Computed properties of CaZnCdSO6 (R3)

CaZnCdSO6 was derived from CaZn2TeO6 (R3) by replacing 50% of the Zn by Cd in an ordered pattern, then replacing Te by S.

Method
Structure relaxed by HSE06 in the program VASP. Also run on that structure: LMBJ (VASP). Relaxed separately: r2SCAN (VASP).

Computing times, on virtual CPUs of a shared Intel Xeon server
Method | k-points | One run
HSE06 (VASP) | 3×3×3 | 4.5 min on 4 CPUs
r2SCAN (VASP) | 5×5×5 | 5.2 min on 1 CPU
LMBJ (VASP) | 5×5×5 | 2.9 min on 1 CPU
B3PW91 (VASP) | 3×3×3 | 3.6 min on 4 CPUs
HSE06+BSE (VASP) | 6×6×6 | 17 min on 16 CPUs
One run is the wall time to compute the 10-atom cell from scratch, at fixed geometry with those k-points, plus any analysis of its bands, orbitals and charges, which differs between methods. Semilocal runs correct the energies, forces and stresses of HSE06 (VASP) for a coarse k-mesh, and a single run's time leaves them out. The time of a method with +BSE in its name includes its semilocal bands and screening, but not the run whose gap it borrows.

A machine-learned potential finds that this structure, once disturbed, distorts and gains at least 9 meV per atom. The formation energy's elemental references include the S8 molecule. Optical values are for the mean permittivity over polarisations, from direct transitions, broadened by 0.1 eV or more, and lack excitons, local fields and phonons. They have a k-mesh of their own (10×10×10), which can leave them a few per cent off. For HSE06 they come from its own bands, often on a coarser mesh. The onset of absorption is not the band gap. In tests on known crystals, it was typically 23% too low in PBEsol and 8% too low in r2SCAN, but 9% too high with the hybrid HSE06. In tests on transparent crystals, the index at 589 nm was typically 11% too high in PBEsol and 6% too high in r2SCAN, and 3 or 4% off with the hybrid HSE06. LMBJ is a local form of the modified Becke-Johnson model potential for band gaps. The HSE06 k-mesh is coarse, which can put its gap about 0.05 eV off.

Structure
Trigonal, R3 (No. 146, hexagonal axes), with a = 5.344 Å, c = 12.962 Å
O 9b (0.0716, 0.4135, 0.2329), 9b (0.3052, 0.4047, 0.0820)
Ca 3a (0, 0, 0.9920)
Cd 3a (0, 0, 0.7340)
Zn 3a (0, 0, 0.2682)
S 3a (0, 0, 0.4919)

Ca has 6 O at 2.27 to 2.32 Å; Zn has 6 O at 2.10 to 2.33 Å; Cd has 3 O at 2.16 Å.

Properties
Band gap (eV): HSE06 gives 3.92, r2SCAN gives 2.67, LMBJ gives 4.58
Formation energy (eV/atom): HSE06 gives −1.446, r2SCAN gives −1.572
Volume per atom (Å³): HSE06 gives 10.69, r2SCAN gives 10.75
Onset of strong absorption (10 per μm), in eV: HSE06 gives 5.76, r2SCAN gives 4.58
Reflectance at 589 nm (%): HSE06 gives 9.1, r2SCAN gives 11.5
Refractive index at 589 nm: HSE06 gives 1.87, r2SCAN gives 2.03

In HSE06 the gap is nearly direct. The machine-learned potential MACE-MPA-0 has no result, as it relaxes the crystal to another structure. Excitons were added by the Bethe-Salpeter equation (HSE06+BSE, in VASP), on r2SCAN bands moved rigidly to the gap of HSE06. The equation's k-mesh and limited bands can put its refractive index 5% off, or 10% near the absorption edge. HSE06's gap is often 1 to 3 eV too narrow in a wide-gap crystal, and about 1 eV in a thin film, which puts the excitons too low by as much, and an index up to 15% too high. In HSE06+BSE, the mean refractive index at 589 nm is 2.02.

Stability
At 0 K, PBEsol in the program VASP finds no imaginary vibration at the zone centre.